Trigonal Sr3Lu4O9 from first principles

Sr3Lu4O9 was modelled from Ba3Lu4O9 (R32) by replacing Ba by Sr.

The geometry is from HSE06 (our DFT code, 420 eV cutoff) under symmetry constraints. Single-point runs followed with the hybrid HISS+SOC (our DFT code). Values from r2SCAN (our DFT code) and the machine-learned potential MACE-MPA-0+D3(BJ) follow a separate relaxation.

Computing times, on virtual CPUs of a shared AMD EPYC server
Method | k-points | One run
HSE06 (our DFT code) | 5×5×5 | 92 s on 8 CPUs
r2SCAN (our DFT code) | 5×5×5 | 99 s on 1 CPU
MS0 (VASP) | 5×5×5 | not given
r2SCAN+D3(BJ)-ATM (our DFT code) | 5×5×5 | 98 s on 2 CPUs
HISS+SOC (our DFT code) | 3×3×3 | 4.6 min on 6 CPUs
MACE-MPA-0+D3(BJ) | n/a | under 1 s on 1 CPU
One run is the wall time to compute the 16-atom cell from scratch, at fixed geometry with those k-points, plus any analysis of its bands, orbitals and charges, which differs between methods.

HISS is a doubly range-separated hybrid on PBE, with exact exchange only at middle range.

{"space_group": "R32 (No. 155, hexagonal axes)", "abc_angstrom": [5.872, 5.872, 24.768], "angles": [90, 90, 120], "sites": [["O", "9d", 0, 0.5858, 0], ["O", "18f", 0.3479, 0.0831, 0.1104], ["Sr", "3a", 0, 0, 0], ["Sr", "6c", 0, 0, 0.4128], ["Lu", "6c", 0, 0, 0.1556], ["Lu", "6c", 0, 0, 0.2815]]}

Lu has 6 O at 2.16 to 2.39 Å.

Property | Method and value
Band gap (eV) | HSE06 gives 4.75, r2SCAN gives 3.52, HISS+SOC gives 5.46
Formation energy (eV/atom) | HSE06 gives −3.295, r2SCAN gives −3.491, MACE-MPA-0+D3(BJ) gives −3.546
Volume per atom (Å³) | HSE06 gives 15.41, r2SCAN gives 15.31, MACE-MPA-0+D3(BJ) gives 15.15
Bulk modulus (GPa) | MACE-MPA-0+D3(BJ) gives 122
Harmonic-mean electron mass (m_e) | r2SCAN gives 0.469
Harmonic-mean hole mass (m_e) | r2SCAN gives 1.07

In HSE06 the gap is direct.

At 0 K, PBEsol in our DFT code finds it unstable, with imaginary vibration at the zone centre (down to 49i cm⁻¹).